Relaxed structures: AlAsO4

Films of AlAsO4 with (100) faces were cut to different thicknesses. Each has the bulk's composition, and bare surfaces. Indices refer to the conventional cell of the ordered crystal (Cmmm). The in-plane lattice was held at the bulk's, and all atoms relaxed.

AlAsO4 (Cmmm), relaxed in vdW-DF3-opt1 (Quantum ESPRESSO):
{"group": "Cmmm", "cell": {"a": 6.052, "b": 6.375, "c": 2.871}, "sites": [["Al", "2a", 0, 0, 0], ["As", "2c", 0, 0.5, 0.5], ["O", "4h", 0.1977, 0, 0.5], ["O", "4i", 0, 0.3076, 0]]}

AlAsO4 (Cmmm), relaxed in r2SCAN+rVV10 (our DFT code):
{"group": "Cmmm", "cell": {"a": 5.982, "b": 6.312, "c": 2.826}, "sites": [["Al", "2a", 0, 0, 0], ["As", "2c", 0, 0.5, 0.5], ["O", "4h", 0.2004, 0, 0.5], ["O", "4i", 0, 0.3094, 0]]}

The (100) surface of AlAsO4 (Cmmm), 6.0 Å film, relaxed in r2SCAN (our DFT code):
12
Lattice="6.3381 0 0 0 2.8272 0 0 0 18.4014" pbc="T T F"
O 3.169 1.414 6.327
Al 3.169 0 7.259
O 1.162 0 7.52
O 5.177 0 7.52
As 0 1.414 7.921
O 3.169 1.414 8.792
O 0 1.414 9.609
As 3.169 1.414 10.481
O 2.007 0 10.882
O 4.331 0 10.882
Al 0 0 11.143
O 0 1.414 12.074

The (100) surface of AlAsO4 (Cmmm), 6.0 Å film, relaxed in PBEsol (our DFT code):
12
Lattice="6.3545 0 0 0 2.8407 0 0 0 18.4014" pbc="T T F"
O 3.177 1.42 6.338
Al 3.177 0 7.29
O 1.172 0 7.493
O 5.183 0 7.493
As 0 1.42 7.903
O 3.177 1.42 8.791
O 0 1.42 9.611
As 3.177 1.42 10.498
O 2.006 0 10.908
O 4.349 0 10.908
Al 0 0 11.111
O 0 1.42 12.063

The (100) surface of AlAsO4 (Cmmm), 6.0 Å film, relaxed in vdW-DF3-opt1 (Quantum ESPRESSO):
12
Lattice="6.3744 0 0 0 2.871 0 0 0 18.4014" pbc="T T F"
O 3.187 1.436 6.335
Al 3.187 0 7.29
O 1.189 0 7.474
O 5.185 0 7.474
As 0 1.436 7.889
O 3.187 1.436 8.772
O 0 1.436 9.629
As 3.187 1.436 10.513
O 1.998 0 10.927
O 4.376 0 10.927
Al 0 0 11.111
O 0 1.436 12.067

The (100) surface of AlAsO4 (Cmmm), 6.0 Å film, relaxed in r2SCAN+rVV10 (our DFT code):
12
Lattice="6.3126 0 0 0 2.8255 0 0 0 18.4014" pbc="T T F"
O 3.156 1.413 6.325
Al 3.156 0 7.259
O 1.16 0 7.525
O 5.152 0 7.525
As 0 1.413 7.925
O 3.156 1.413 8.789
O 0 1.413 9.612
As 3.156 1.413 10.477
O 1.996 0 10.876
O 4.317 0 10.876
Al 0 0 11.143
O 0 1.413 12.076

The (100) surface of AlAsO4 (Cmmm), 9.0 Å film, relaxed in r2SCAN (our DFT code):
18
Lattice="6.3381 0 0 0 2.8272 0 0 0 21.406" pbc="T T F"
O 3.169 1.414 6.517
O 1.164 0 7.45
Al 3.169 0 7.536
O 5.174 0 7.45
As 0 1.414 7.756
O 3.169 1.414 8.923
O 0 1.414 9.483
Al 0 0 10.703
O 1.917 0 10.703
O 4.421 0 10.703
As 3.169 1.414 10.703
O 0 1.414 11.923
O 3.169 1.414 12.483
As 0 1.414 13.65
Al 3.169 0 13.87
O 1.164 0 13.956
O 5.174 0 13.956
O 3.169 1.414 14.889

The (100) surface of AlAsO4 (Cmmm), 9.0 Å film, relaxed in PBEsol (our DFT code):
18
Lattice="6.3545 0 0 0 2.8407 0 0 0 21.406" pbc="T T F"
O 3.177 1.42 6.51
O 1.176 0 7.416
O 5.178 0 7.416
Al 3.177 0 7.546
As 0 1.42 7.739
O 3.177 1.42 8.911
O 0 1.42 9.482
Al 0 0 10.703
O 1.92 0 10.703
O 4.434 0 10.703
As 3.177 1.42 10.703
O 0 1.42 11.924
O 3.177 1.42 12.495
As 0 1.42 13.667
Al 3.177 0 13.86
O 1.176 0 13.99
O 5.178 0 13.99
O 3.177 1.42 14.896

The (100) surface of AlAsO4 (Cmmm), 9.0 Å film, relaxed in vdW-DF3-opt1 (Quantum ESPRESSO):
18
Lattice="6.3744 0 0 0 2.871 0 0 0 21.406" pbc="T T F"
O 3.187 1.436 6.486
O 1.196 0 7.386
O 5.179 0 7.386
Al 3.187 0 7.529
As 0 1.436 7.713
O 3.187 1.436 8.881
O 0 1.436 9.484
Al 0 0 10.703
O 1.917 0 10.703
O 4.457 0 10.703
As 3.187 1.436 10.703
O 0 1.436 11.922
O 3.187 1.436 12.525
As 0 1.436 13.693
Al 3.187 0 13.877
O 1.196 0 14.02
O 5.179 0 14.02
O 3.187 1.436 14.92

The (100) surface of AlAsO4 (Cmmm), 9.0 Å film, relaxed in r2SCAN+rVV10 (our DFT code):
18
Lattice="6.3126 0 0 0 2.8255 0 0 0 21.406" pbc="T T F"
O 3.156 1.413 6.519
O 1.163 0 7.456
Al 3.156 0 7.539
O 5.15 0 7.456
As 0 1.413 7.76
O 3.156 1.413 8.925
O 0 1.413 9.485
Al 0 0 10.703
O 1.908 0 10.703
O 4.405 0 10.703
As 3.156 1.413 10.703
O 0 1.413 11.921
O 3.156 1.413 12.481
As 0 1.413 13.646
Al 3.156 0 13.867
O 1.163 0 13.95
O 5.15 0 13.95
O 3.156 1.413 14.887

The (100) surface of AlAsO4 (Cmmm), 12.0 Å film, relaxed in r2SCAN (our DFT code):
24
Lattice="6.3381 0 0 0 2.8272 0 0 0 24.4105" pbc="T T F"
O 3.169 1.414 6.45
O 1.161 0 7.487
Al 3.169 0 7.454
O 5.178 0 7.487
As 0 1.414 7.819
O 3.169 1.414 8.861
O 0 1.414 9.537
As 3.169 1.414 10.617
O 1.946 0 10.686
O 4.392 0 10.686
Al 0 0 10.815
O 0 1.414 11.962
O 3.169 1.414 12.449
Al 3.169 0 13.595
O 1.223 0 13.724
O 5.115 0 13.724
As 0 1.414 13.794
O 3.169 1.414 14.873
O 0 1.414 15.549
As 3.169 1.414 16.591
O 2.008 0 16.924
O 4.33 0 16.924
Al 0 0 16.956
O 0 1.414 17.96

The (100) surface of AlAsO4 (Cmmm), 12.0 Å film, relaxed in PBEsol (our DFT code):
24
Lattice="6.3545 0 0 0 2.8407 0 0 0 24.4105" pbc="T T F"
O 3.177 1.42 6.445
O 1.172 0 7.447
O 5.183 0 7.447
Al 3.177 0 7.467
As 0 1.42 7.795
O 3.177 1.42 8.849
O 0 1.42 9.529
As 3.177 1.42 10.62
O 1.948 0 10.685
O 4.406 0 10.685
Al 0 0 10.805
O 0 1.42 11.952
O 3.177 1.42 12.459
Al 3.177 0 13.606
O 1.229 0 13.726
O 5.126 0 13.726
As 0 1.42 13.79
O 3.177 1.42 14.882
O 0 1.42 15.561
As 3.177 1.42 16.616
Al 0 0 16.944
O 2.005 0 16.964
O 4.349 0 16.964
O 0 1.42 17.966

The (100) surface of AlAsO4 (Cmmm), 12.0 Å film, relaxed in vdW-DF3-opt1 (Quantum ESPRESSO):
24
Lattice="6.3744 0 0 0 2.871 0 0 0 24.4105" pbc="T T F"
O 3.187 1.436 6.413
O 1.191 0 7.403
Al 3.187 0 7.441
O 5.184 0 7.403
As 0 1.436 7.757
O 3.187 1.436 8.81
O 0 1.436 9.519
As 3.187 1.436 10.611
O 1.943 0 10.673
O 4.431 0 10.673
Al 0 0 10.792
O 0 1.436 11.939
O 3.187 1.436 12.472
Al 3.187 0 13.618
O 1.244 0 13.737
O 5.131 0 13.737
As 0 1.436 13.8
O 3.187 1.436 14.891
O 0 1.436 15.601
As 3.187 1.436 16.653
Al 0 0 16.97
O 1.997 0 17.007
O 4.378 0 17.007
O 0 1.436 17.998

The (100) surface of AlAsO4 (Cmmm), 12.0 Å film, relaxed in r2SCAN+rVV10 (our DFT code):
24
Lattice="6.3126 0 0 0 2.8255 0 0 0 24.4105" pbc="T T F"
O 3.156 1.413 6.455
O 1.159 0 7.496
Al 3.156 0 7.46
O 5.153 0 7.496
As 0 1.413 7.827
O 3.156 1.413 8.865
O 0 1.413 9.543
As 3.156 1.413 10.619
O 1.935 0 10.688
O 4.377 0 10.688
Al 0 0 10.818
O 0 1.413 11.965
O 3.156 1.413 12.446
Al 3.156 0 13.592
O 1.221 0 13.723
O 5.092 0 13.723
As 0 1.413 13.791
O 3.156 1.413 14.867
O 0 1.413 15.545
As 3.156 1.413 16.583
O 1.997 0 16.915
O 4.316 0 16.915
Al 0 0 16.951
O 0 1.413 17.956

The (100) surface of AlAsO4 (Cmmm), 15.0 Å film, relaxed in r2SCAN (our DFT code):
30
Lattice="6.3381 0 0 0 2.8272 0 0 0 27.415" pbc="T T F"
O 3.169 1.414 6.493
O 1.162 0 7.468
Al 3.169 0 7.503
O 5.176 0 7.468
As 0 1.414 7.787
O 3.169 1.414 8.903
O 0 1.414 9.508
O 1.942 0 10.713
O 4.396 0 10.713
As 3.169 1.414 10.672
Al 0 0 10.765
O 0 1.414 11.918
O 3.169 1.414 12.496
O 1.199 0 13.708
Al 3.169 0 13.708
O 5.139 0 13.708
As 0 1.414 13.708
O 3.169 1.414 14.919
O 0 1.414 15.497
Al 0 0 16.65
O 1.942 0 16.702
O 4.396 0 16.702
As 3.169 1.414 16.743
O 0 1.414 17.907
O 3.169 1.414 18.512
As 0 1.414 19.628
O 1.162 0 19.947
Al 3.169 0 19.912
O 5.176 0 19.947
O 3.169 1.414 20.922

The (100) surface of AlAsO4 (Cmmm), 15.0 Å film, relaxed in PBEsol (our DFT code):
30
Lattice="6.3545 0 0 0 2.8407 0 0 0 27.415" pbc="T T F"
O 3.177 1.42 6.482
O 1.174 0 7.425
O 5.18 0 7.425
Al 3.177 0 7.51
As 0 1.42 7.76
O 3.177 1.42 8.886
O 0 1.42 9.497
O 1.945 0 10.706
O 4.41 0 10.706
As 3.177 1.42 10.668
Al 0 0 10.754
O 0 1.42 11.906
O 3.177 1.42 12.5
O 1.205 0 13.708
Al 3.177 0 13.708
O 5.149 0 13.708
As 0 1.42 13.708
O 3.177 1.42 14.915
O 0 1.42 15.509
Al 0 0 16.662
O 1.945 0 16.709
O 4.41 0 16.709
As 3.177 1.42 16.747
O 0 1.42 17.918
O 3.177 1.42 18.529
As 0 1.42 19.655
Al 3.177 0 19.905
O 1.174 0 19.991
O 5.18 0 19.991
O 3.177 1.42 20.933

The (100) surface of AlAsO4 (Cmmm), 15.0 Å film, relaxed in vdW-DF3-opt1 (Quantum ESPRESSO):
30
Lattice="6.3744 0 0 0 2.871 0 0 0 27.415" pbc="T T F"
O 3.187 1.436 6.441
O 1.193 0 7.374
O 5.181 0 7.374
Al 3.187 0 7.475
As 0 1.436 7.713
O 3.187 1.436 8.837
O 0 1.436 9.478
As 3.187 1.436 10.649
Al 0 0 10.731
O 1.94 0 10.683
O 4.435 0 10.683
O 0 1.436 11.883
O 3.187 1.436 12.502
O 1.221 0 13.708
Al 3.187 0 13.708
O 5.153 0 13.708
As 0 1.436 13.708
O 3.187 1.436 14.913
O 0 1.436 15.532
Al 0 0 16.684
O 1.94 0 16.732
O 4.435 0 16.732
As 3.187 1.436 16.766
O 0 1.436 17.937
O 3.187 1.436 18.578
As 0 1.436 19.702
Al 3.187 0 19.94
O 1.193 0 20.041
O 5.181 0 20.041
O 3.187 1.436 20.974

The (100) surface of AlAsO4 (Cmmm), 15.0 Å film, relaxed in r2SCAN+rVV10 (our DFT code):
30
Lattice="6.3126 0 0 0 2.8255 0 0 0 27.415" pbc="T T F"
O 3.156 1.413 6.5
O 1.161 0 7.48
Al 3.156 0 7.512
O 5.152 0 7.48
As 0 1.413 7.797
O 3.156 1.413 8.91
O 0 1.413 9.516
O 1.932 0 10.717
O 4.381 0 10.717
As 3.156 1.413 10.677
Al 0 0 10.77
O 0 1.413 11.922
O 3.156 1.413 12.497
O 1.198 0 13.708
Al 3.156 0 13.708
O 5.115 0 13.708
As 0 1.413 13.708
O 3.156 1.413 14.918
O 0 1.413 15.493
Al 0 0 16.645
O 1.932 0 16.698
O 4.381 0 16.698
As 3.156 1.413 16.738
O 0 1.413 17.899
O 3.156 1.413 18.505
As 0 1.413 19.618
O 1.161 0 19.935
Al 3.156 0 19.903
O 5.152 0 19.935
O 3.156 1.413 20.915
